Crystal record: Pb2WTiO6 (C2/m)

This crystal was modelled from Sr2WTiO6 (C2/m) by replacing Sr by Pb.

Our DFT code relaxed the cell in r2SCAN, with our DFT code's soft PAW datasets, plane waves to 500 eV, Gaussian smearing of 0.1 eV. A copy was also relaxed with the hybrid HSE06 (our DFT code), PBEsol (our DFT code) and the machine-learned potential PET-OMat-S.

Computing times, on virtual CPUs of a shared AMD EPYC server
Method | k-points | One run
r2SCAN (our DFT code) | 7×7×7 | 83 s on 1 CPU
r2SCAN (VASP) | 7×7×7 | not given
PBEsol (our DFT code) | 7×7×7 | 56 s on 1 CPU
r2SCAN+rVV10 (our DFT code) | 7×7×7 | 57 s on 1 CPU
TM (VASP) | 7×7×7 | not given
HSE06 (our DFT code) | 7×7×7 | 72 s on 6 CPUs
HISS (our DFT code) | 7×7×7 | 2.1 min on 6 CPUs
PET-OMat-S | n/a | under 1 s on 1 CPU
PBEsol+DMFT (w2dynamics) | 8×8×8 | not given
One run is the wall time to compute the 10-atom cell from scratch, at fixed geometry with those k-points, plus any analysis of its bands, orbitals and charges, which differs between methods. DMFT's k-points and times are for primitive cells, which can have fewer atoms, and one run covers its bands and all the iterations of its loop.

The relaxed crystal lies within 0.1 Å of the higher symmetry Fm-3m. In a test of crystals so near a higher symmetry, about one in twenty had stopped over 1 meV per atom short of its minimum. HSE06 tends to make a metal's bands too wide and its moments too large, so a GGA is often nearer to measurement. The density of states is a broadened average over interpolated bands, and can be 20% or more from the value at the Fermi level itself.

{"space_group": "C2/m (No. 12)", "abc_angstrom": [9.737, 5.621, 5.623], "angles": [90, 125.27, 90], "sites": [["O", "4i", 0.2519, 0, 0.2579], ["O", "8j", 0.497, 0.2481, 0.2489], ["Ti", "2a", 0, 0, 0], ["Pb", "4i", 0.75, 0, 0.2499], ["W", "2d", 0, 0.5, 0.5]]}

Formation energy (eV/atom): r2SCAN gives −2.105, HSE06 gives −1.861, PBEsol gives −2.001
Volume per atom (Å³): r2SCAN gives 12.56, HSE06 gives 12.44, PBEsol gives 12.40, PET-OMat-S gives 13.15
Bulk modulus (GPa): HSE06 gives 200, PBEsol gives 195
Density of states at E_F (states/eV per atom): r2SCAN gives 0.37, HSE06 gives 0.33, PBEsol gives 0.38
Shear modulus (GPa): HSE06 gives 33
Debye temperature from elasticity (K): HSE06 gives 266
Highest phonon at Γ (cm⁻¹): HSE06 gives 732, PET-OMat-S gives 722

It has no band gap in r2SCAN, and the states at the Fermi level are mainly W d and Ti d. It has none in HSE06 or HISS either. Dynamical mean-field theory (PBEsol+DMFT in w2dynamics; U = 4.6 eV and J = 0.57 eV on Ti d; a static U of 8 eV on O p) describes the paramagnet at 600 K. Such results depend on U and J, and some true Mott insulators stay metals. The paramagnet is a Fermi liquid. It has a mass enhancement of 1.1 and no large unscreened d moment.

At 0 K, PBEsol finds no imaginary vibration at the zone centre, though PET-OMat-S finds it unstable, with imaginary vibration at the zone centre (down to 321i cm⁻¹).